Ga2Al2NP3 (C2)

The starting structure is that of GaP (F-43m), with 1/4 of the P replaced by N and 1/2 of the Ga replaced by Al in one ordered arrangement.

How was it computed?
Our DFT code relaxed the cell in HSE06, with our DFT code's soft PAW datasets, plane waves to 420 eV, Gaussian smearing of 0.02 eV. That geometry also served for RPA@r2SCAN (VASP). A copy was also relaxed with r2SCAN (our DFT code).

Computing times, on virtual CPUs of a shared AMD EPYC server
Method | k-points | One run
HSE06 (our DFT code) | 6×6×6 | 1.9 min on 2 CPUs
HSE06 (VASP) | 3×3×3 | not given
r2SCAN (our DFT code) | 6×6×6 | 56 s on 1 CPU
mBJ (VASP) | 6×6×6 | not given
DD-RSH-CAM (our DFT code) | 3×3×3 | 44 s on 1 CPU
RPA@r2SCAN (VASP) | n/a | not given
One run is the wall time to compute the 8-atom cell from scratch, at fixed geometry with those k-points, plus any analysis of its bands, orbitals and charges, which differs between methods. One run of DD-RSH-CAM (our DFT code) leaves out the run for its permittivity. Semilocal runs correct the energies, forces and stresses of HSE06 (VASP) for a coarse k-mesh, and a single run's time leaves them out. The RPA's time for a cell covers about twenty starts of its program, on the primitive cell and several k-meshes, which count as one run.

The formation energy's elemental references include orthorhombic P. The RPA's numerical error is about 5 meV per atom in a crystal with a clear gap and 15 in one without, or at times three times that, so it doesn't resolve smaller differences.

Where are the atoms?
Monoclinic, C2 (No. 5), with a = 11.548 Å, b = 5.210 Å, c = 5.218 Å, β = 116.7°
N 2b (0, 0.133, 1/2)
Al 4c (0.1104, 0.339, 0.397)
P 2a (0, 0.625, 0), 4c (0.2502, 0.125, 0.255)
Ga 4c (0.3843, 0.407, 0.165)

Al has 1 N at 1.92 and 3 P at 2.34 to 2.40 Å; Ga has 1 N at 2.03 and 3 P at 2.33 to 2.39 Å.

What is known of its stability?
At 0 K, PBEsol in our DFT code finds no imaginary vibration at the zone centre.

What does the calculation predict?
Property | HSE06 | r2SCAN | RPA@r2SCAN
Band gap (eV) | 1.73 | 1.36 | n/a
Formation energy (eV/atom) | −0.608 | −0.643 | −0.669
Volume per atom (Å³) | 17.53 | 17.52 | n/a
Harmonic-mean electron mass (m_e) | n/a | 0.241 | n/a

In HSE06 the gap is direct; the valence edge is mainly P p. The tight-binding model GFN1-xTB disagrees on the volume per atom, giving 19.32 Å³. Local-orbital PBEsol in the program PySCF disagrees on the band gap, giving 0.91 eV. The cohesive energies that follow leave out zero-point motion and spin-orbit coupling. Auxiliary-field quantum Monte Carlo (AFQMC, in our DFT code with VASP) gives a cohesive energy of 4.20 ± 0.09 eV/atom at the HSE06 geometry, while PBEsol gives 4.38, r2SCAN gives 4.12, Hartree-Fock gives 2.40 and the RPA on Hartree-Fock's orbitals gives 3.82.